Computed properties of Al8N2AsP3Sb2 (C2)

Al8N2AsP3Sb2 was derived from Ga4NAs2Sb (I-42m; itself made from GaAs by substitution) by replacing 75% of the As by P in an ordered pattern, then replacing Ga by Al.

Method
Structure relaxed by r2SCAN in the program VASP. Also run on that structure: G0W0@HSE06 (VASP). Relaxed separately: PBEsol (VASP).

Computing times, on virtual CPUs of a shared Intel Xeon server
Method | k-points | One run
r2SCAN (VASP) | 4×4×3 | 3.2 min on 2 CPUs
PBEsol (VASP) | 4×4×3 | 3 min on 1 CPU
SCAN (VASP) | 4×4×3 | 6.7 min on 1 CPU
LMBJ (VASP) | 4×4×3 | 4.7 min on 1 CPU
r2SCANh (VASP) | 2×2×2 | 4.5 min on 2 CPUs
HSE06 (VASP) | 2×2×2 | 4 min on 2 CPUs
G0W0@HSE06 (VASP) | 2×2×2 | 33 min on 16 CPUs
evGW0@PBEsol (VASP) | 2×2×2 | 18 min on 16 CPUs
One run is the wall time to compute the 16-atom cell from scratch, at fixed geometry with those k-points, plus any analysis of its bands, orbitals and charges, which differs between methods.

The G0W0@HSE06 k-mesh misses a band edge, which was reached by a step of 0.08 eV along the r2SCAN bands. Spin-orbit coupling is left out of the properties listed below, though the crystal holds Sb. The formation energy's elemental references include orthorhombic P. Optical values are for the mean permittivity over polarisations, from direct transitions, broadened by 0.1 eV or more, and lack excitons, local fields and phonons. They have a k-mesh of their own (6×6×4), which can leave them a few per cent off. For G0W0@HSE06 they come from the transitions of r2SCAN, all moved by the difference between the direct gaps, which can jump by a few tenths of an eV where that gap changes its k-point or its bands. The onset of absorption is not the band gap. In tests on known crystals, it was typically 23% too low in PBEsol and 8% too low in r2SCAN.

Structure
Monoclinic, C2 (No. 5), with a = 7.677 Å, b = 10.426 Å, c = 7.681 Å, β = 90.0°
N 4c (0.250, 1/4, 0.747)
Al 4c (0.250, 0.3691, 0.551), 4c (0.244, 0.8652, 0.054), 4c (0.052, 0.6338, 0.257), 4c (0.053, 0.1318, 0.750)
P 2b (0, 0.4996, 1/2), 2a (0, 0.0004, 0), 2b (0, 0.0003, 1/2)
As 2a (0, 0.4998, 0)
Sb 4c (0.250, 0.2501, 0.250)

Properties
Property | r2SCAN | G0W0@HSE06 | PBEsol
Band gap (eV) | 1.14 | 1.73 | 0.69
Formation energy (eV/atom) | −0.662 | n/a | −0.531
Volume per atom (Å³) | 19.21 | n/a | 19.15
Onset of strong absorption (10 per μm), in eV | 2.29 | 2.84 | 1.91

In r2SCAN the gap is indirect. The self-consistent evGW0@PBEsol in the program VASP gives a band gap of 1.45 eV.

Stability
At 0 K, the machine-learned potential SevenNet-0 finds no imaginary vibration in a supercell of 64 atoms.